Relaxed structures: Mo3Al8

The amount of Au in Mo3Al8 was varied, by putting it in place of one Mo atom (11-fold site) in cells of 33 and 22 atoms. In each cell the atoms and the lattice relaxed.

Au substituting for Mo (11-fold site) in Mo3Al8 (C2/m), 11.1% Au, relaxed in r2SCAN:
33
Lattice="4.5481 -5.5135 -0.0306 -4.5481 -5.5135 0.0306 1.9445 0 -9.8868" pbc="T T T"
Mo 6.458 -5.513 -9.823
Al -0.751 -7.349 -8.969
Al 3.824 -5.513 -9.017
Al -0.751 -3.678 -8.969
Al 1.207 -9.174 -8.102
Al 1.206 -5.513 -8.097
Al 1.207 -1.853 -8.102
Al 3.094 -7.323 -7.198
Al 3.094 -3.704 -7.198
Al -1.461 -5.513 -7.116
Mo 0.412 -7.359 -6.487
Mo 4.988 -5.513 -6.509
Mo 0.412 -3.668 -6.487
Al 2.273 -9.075 -5.417
Al 2.323 -5.513 -5.352
Al 2.273 -1.952 -5.417
Al -0.311 -9.157 -4.525
Al -0.23 -5.513 -4.542
Al -0.311 -1.87 -4.525
Au -2.892 -5.513 -3.624
Mo 1.524 -7.286 -3.346
Mo 1.524 -3.741 -3.346
Al -1.129 -7.409 -2.704
Al 3.378 -5.513 -2.678
Al -1.129 -3.618 -2.704
Al 0.74 -9.293 -1.814
Al 0.74 -1.734 -1.814
Al 0.673 -5.513 -1.741
Al 2.642 -7.349 -0.881
Al 2.642 -3.678 -0.881
Al -1.931 -5.513 -0.819
Mo -0.039 -7.345 -0.008
Mo -0.039 -3.682 -0.008

Au substituting for Mo (11-fold site) in Mo3Al8 (C2/m), 11.1% Au, relaxed in PBEsol:
33
Lattice="4.5455 -5.4968 -0.0289 -4.5455 -5.4968 0.0289 1.9398 0 -9.8842" pbc="T T T"
Mo 6.454 -5.497 -9.823
Al -0.753 -7.328 -8.964
Al 3.819 -5.497 -9.015
Al -0.753 -3.665 -8.964
Al 1.203 -9.146 -8.102
Al 1.201 -5.497 -8.098
Al 1.203 -1.847 -8.102
Al 3.088 -7.3 -7.195
Al 3.088 -3.694 -7.195
Al -1.464 -5.497 -7.111
Mo 0.407 -7.337 -6.479
Mo 4.978 -5.497 -6.505
Mo 0.407 -3.656 -6.479
Al 2.267 -9.044 -5.414
Al 2.267 -1.949 -5.414
Al 2.318 -5.497 -5.349
Al -0.309 -9.13 -4.525
Al -0.225 -5.497 -4.542
Al -0.309 -1.864 -4.525
Au -2.891 -5.497 -3.639
Mo 1.52 -7.265 -3.345
Mo 1.52 -3.729 -3.345
Al -1.128 -7.386 -2.704
Al 3.37 -5.497 -2.676
Al -1.128 -3.607 -2.704
Al 0.741 -9.269 -1.813
Al 0.741 -1.725 -1.813
Al 0.671 -5.497 -1.739
Al 2.641 -7.33 -0.879
Al 2.641 -3.664 -0.879
Al -1.925 -5.497 -0.811
Mo -0.038 -7.325 -0.013
Mo -0.038 -3.669 -0.013

Au substituting for Mo (11-fold site) in Mo3Al8 (C2/m), 11.1% Au, relaxed in r2SCAN+SOC:
33
Lattice="4.5475 -5.5131 -0.0312 -4.5475 -5.5131 0.0312 1.9456 0 -9.8862" pbc="T T T"
Mo 6.457 -5.513 -9.823
Al -0.75 -7.349 -8.969
Al 3.825 -5.513 -9.017
Al -0.75 -3.677 -8.969
Al 1.208 -9.174 -8.102
Al 1.208 -5.513 -8.097
Al 1.208 -1.852 -8.102
Al 3.094 -7.323 -7.196
Al 3.094 -3.703 -7.196
Al -1.459 -5.513 -7.116
Mo 0.413 -7.358 -6.486
Mo 4.988 -5.513 -6.508
Mo 0.413 -3.668 -6.486
Al 2.274 -9.077 -5.415
Al 2.323 -5.513 -5.352
Al 2.274 -1.95 -5.415
Al -0.31 -9.158 -4.524
Al -0.232 -5.513 -4.541
Al -0.31 -1.869 -4.524
Au -2.889 -5.513 -3.622
Mo 1.524 -7.285 -3.346
Mo 1.524 -3.742 -3.346
Al -1.129 -7.408 -2.705
Al 3.378 -5.513 -2.678
Al -1.129 -3.618 -2.705
Al 0.741 -9.294 -1.816
Al 0.741 -1.732 -1.816
Al 0.674 -5.513 -1.741
Al 2.642 -7.349 -0.881
Al 2.642 -3.677 -0.881
Al -1.931 -5.513 -0.819
Mo -0.04 -7.345 -0.008
Mo -0.04 -3.682 -0.008

Au substituting for Mo (11-fold site) in Mo3Al8 (C2/m), 11.1% Au, relaxed in HSE06:
33
Lattice="4.5448 -5.5027 -0.0217 -4.5448 -5.5027 0.0217 1.9239 0 -9.8739" pbc="T T T"
Mo 6.432 -5.503 -9.795
Al -0.771 -7.333 -8.962
Al 3.805 -5.503 -9.001
Al -0.771 -3.672 -8.962
Al 1.19 -9.156 -8.095
Al 1.192 -5.503 -8.088
Al 1.19 -1.849 -8.095
Al 3.083 -7.308 -7.182
Al 3.083 -3.698 -7.182
Al -1.472 -5.503 -7.102
Mo 0.403 -7.343 -6.492
Mo 4.975 -5.503 -6.503
Mo 0.403 -3.662 -6.492
Al 2.254 -9.049 -5.409
Al 2.254 -1.956 -5.409
Al 2.31 -5.503 -5.338
Al -0.312 -9.135 -4.527
Al -0.223 -5.503 -4.541
Al -0.312 -1.87 -4.527
Au -2.901 -5.503 -3.63
Mo 1.514 -7.273 -3.329
Mo 1.514 -3.732 -3.329
Al -1.131 -7.397 -2.705
Al 3.362 -5.503 -2.674
Al -1.131 -3.608 -2.705
Al 0.734 -9.28 -1.808
Al 0.734 -1.726 -1.808
Al 0.662 -5.503 -1.738
Al 2.637 -7.332 -0.873
Al 2.637 -3.673 -0.873
Al -1.933 -5.503 -0.821
Mo -0.043 -7.329 -0.004
Mo -0.043 -3.677 -0.004

Au substituting for Mo (11-fold site) in Mo3Al8 (C2/m), 16.7% Au, relaxed in r2SCAN (doubtful: the result may have an error that comes from the set-up or the analysis):
22
Lattice="-4.5677 1.8134 0.0558 4.5819 5.4755 -0.0716 -2.5589 -1.8063 -9.9227" pbc="T T T"
Mo -2.625 1.841 -9.836
Al -0.697 3.682 -9.06
Al -5.283 1.794 -8.983
Al -3.321 -0.023 -8.131
Al -3.316 3.673 -8.112
Al -1.397 1.847 -7.276
Al -1.42 5.466 -7.153
Mo -4.107 1.824 -6.483
Mo 0.468 3.66 -6.523
Al -2.215 0.153 -5.446
Al -2.212 3.526 -5.393
Al -0.196 5.517 -4.597
Al -0.246 1.792 -4.534
Au 1.761 3.759 -3.758
Mo -3.034 1.778 -3.297
Al -1.072 0.048 -2.657
Al -1.233 3.635 -2.695
Al 0.752 1.973 -1.832
Al 0.713 5.31 -1.837
Al -1.939 1.815 -0.857
Al 2.659 3.628 -0.834
Mo 4.543 5.443 -0.095

Au substituting for Mo (11-fold site) in Mo3Al8 (C2/m), 16.7% Au, relaxed in PBEsol (doubtful: the result may have an error that comes from the set-up or the analysis):
22
Lattice="-4.5607 1.8089 0.0537 4.5734 5.4581 -0.0677 -2.5601 -1.8028 -9.9291" pbc="T T T"
Mo -2.619 1.837 -9.846
Al -0.698 3.676 -9.06
Al -5.276 1.782 -8.987
Al -3.319 -0.032 -8.137
Al -3.316 3.669 -8.119
Al -1.403 1.84 -7.284
Al -1.427 5.448 -7.147
Mo -4.109 1.819 -6.483
Mo 0.452 3.646 -6.512
Al -2.221 0.156 -5.448
Al -2.215 3.509 -5.4
Al -0.199 5.504 -4.598
Al -0.245 1.784 -4.539
Au 1.745 3.732 -3.764
Mo -3.035 1.779 -3.299
Al -1.077 0.046 -2.659
Al -1.228 3.623 -2.699
Al 0.752 1.964 -1.824
Al 0.714 5.294 -1.839
Al -1.933 1.807 -0.858
Al 2.66 3.621 -0.824
Mo 4.542 5.425 -0.11

Au substituting for Mo (11-fold site) in Mo3Al8 (C2/m), 16.7% Au, relaxed in r2SCAN+SOC (doubtful: the result may have an error that comes from the set-up or the analysis):
22
Lattice="-4.5667 1.8133 0.0562 4.581 5.4757 -0.0731 -2.5569 -1.8047 -9.9154" pbc="T T T"
Mo -2.625 1.844 -9.829
Al -0.695 3.682 -9.055
Al -5.281 1.797 -8.977
Al -3.319 -0.022 -8.126
Al -3.313 3.674 -8.106
Al -1.396 1.849 -7.269
Al -1.417 5.467 -7.151
Mo -4.104 1.825 -6.478
Mo 0.471 3.661 -6.518
Al -2.212 0.152 -5.441
Al -2.211 3.531 -5.388
Al -0.197 5.517 -4.595
Al -0.243 1.796 -4.53
Au 1.766 3.764 -3.753
Mo -3.034 1.775 -3.296
Al -1.071 0.047 -2.656
Al -1.236 3.635 -2.694
Al 0.751 1.975 -1.835
Al 0.714 5.307 -1.837
Al -1.94 1.813 -0.857
Al 2.657 3.628 -0.836
Mo 4.541 5.441 -0.095

Au substituting for Mo (11-fold site) in Mo3Al8 (C2/m), 16.7% Au, relaxed in HSE06 (doubtful: the result may have an error that comes from the set-up or the analysis):
22
Lattice="-4.5853 1.7954 0.0529 4.608 5.4426 -0.0791 -2.5728 -1.7824 -9.9273" pbc="T T T"
Mo -2.655 1.832 -9.829
Al -0.713 3.668 -9.073
Al -5.317 1.777 -8.986
Al -3.335 -0.018 -8.138
Al -3.332 3.648 -8.125
Al -1.389 1.846 -7.287
Al -1.413 5.432 -7.141
Mo 0.487 3.64 -6.558
Mo -4.113 1.813 -6.505
Al -2.214 0.191 -5.455
Al -2.218 3.493 -5.391
Al -0.173 5.473 -4.614
Al -0.201 1.8 -4.539
Au 1.813 3.801 -3.793
Mo -3.051 1.733 -3.291
Al -1.05 0.063 -2.66
Al -1.284 3.616 -2.701
Al 0.761 1.993 -1.855
Al 0.691 5.246 -1.84
Al -1.963 1.792 -0.861
Al 2.665 3.594 -0.827
Mo 4.548 5.4 -0.084
